Relaxed structures: BiGaO3

Biaxial strain was applied to BiGaO3 in the (010) plane. Positive strain is tensile. The atoms and the rest of the lattice relaxed, so that the only stress is the imposed one.

BiGaO3 (Pcca), -0.75% biaxial strain in the (010) plane, relaxed in r2SCAN:
{"group": "Pcca", "cell": {"a": 5.391, "b": 5.173, "c": 9.895}, "sites": [["Bi", "4d", 0.25, 0, 0.3877], ["Ga", "4e", 0.25, 0.5, 0.1414], ["O", "4c", 0, 0.362, 0.75], ["O", "8f", 0.0966, 0.2309, 0.0516]]}

BiGaO3 (Pcca), -0.75% biaxial strain in the (010) plane, relaxed in PBEsol:
{"group": "Pcca", "cell": {"a": 5.382, "b": 5.18, "c": 9.827}, "sites": [["Bi", "4d", 0.25, 0, 0.3855], ["Ga", "4e", 0.25, 0.5, 0.1407], ["O", "4c", 0, 0.3556, 0.75], ["O", "8f", 0.0938, 0.231, 0.052]]}

BiGaO3 (Pcca), +0.75% biaxial strain in the (010) plane, relaxed in r2SCAN:
{"group": "Pcca", "cell": {"a": 5.472, "b": 5.108, "c": 10.045}, "sites": [["Bi", "4d", 0.25, 0, 0.3911], ["Ga", "4e", 0.25, 0.5, 0.1439], ["O", "4c", 0, 0.3629, 0.75], ["O", "8f", 0.0979, 0.2313, 0.0525]]}

BiGaO3 (Pcca), +0.75% biaxial strain in the (010) plane, relaxed in PBEsol:
{"group": "Pcca", "cell": {"a": 5.463, "b": 5.114, "c": 9.975}, "sites": [["Bi", "4d", 0.25, 0, 0.389], ["Ga", "4e", 0.25, 0.5, 0.1432], ["O", "4c", 0, 0.3559, 0.75], ["O", "8f", 0.095, 0.2314, 0.0529]]}

BiGaO3 (Pcca), +1.5% biaxial strain in the (010) plane, relaxed in r2SCAN:
{"group": "Pcca", "cell": {"a": 5.513, "b": 5.075, "c": 10.119}, "sites": [["Bi", "4d", 0.25, 0, 0.3928], ["Ga", "4e", 0.25, 0.5, 0.1452], ["O", "4c", 0, 0.3634, 0.75], ["O", "8f", 0.0985, 0.2316, 0.053]]}

BiGaO3 (Pcca), +1.5% biaxial strain in the (010) plane, relaxed in PBEsol:
{"group": "Pcca", "cell": {"a": 5.504, "b": 5.081, "c": 10.05}, "sites": [["Bi", "4d", 0.25, 0, 0.3907], ["Ga", "4e", 0.25, 0.5, 0.1445], ["O", "4c", 0, 0.356, 0.75], ["O", "8f", 0.0956, 0.2316, 0.0534]]}

BiGaO3 (Pcca), +1.5% biaxial strain in the (010) plane, other dimensions held, relaxed in r2SCAN:
{"group": "Pcca", "cell": {"a": 5.513, "b": 5.14, "c": 10.119}, "sites": [["Bi", "4d", 0.25, 0, 0.3938], ["Ga", "4e", 0.25, 0.5, 0.1454], ["O", "4c", 0, 0.3636, 0.75], ["O", "8f", 0.0998, 0.2314, 0.0538]]}

BiGaO3 (Pcca), +1.5% biaxial strain in the (010) plane, other dimensions held, relaxed in PBEsol:
{"group": "Pcca", "cell": {"a": 5.504, "b": 5.148, "c": 10.05}, "sites": [["Bi", "4d", 0.25, 0, 0.3918], ["Ga", "4e", 0.25, 0.5, 0.1449], ["O", "4c", 0, 0.3561, 0.75], ["O", "8f", 0.0969, 0.2314, 0.0543]]}
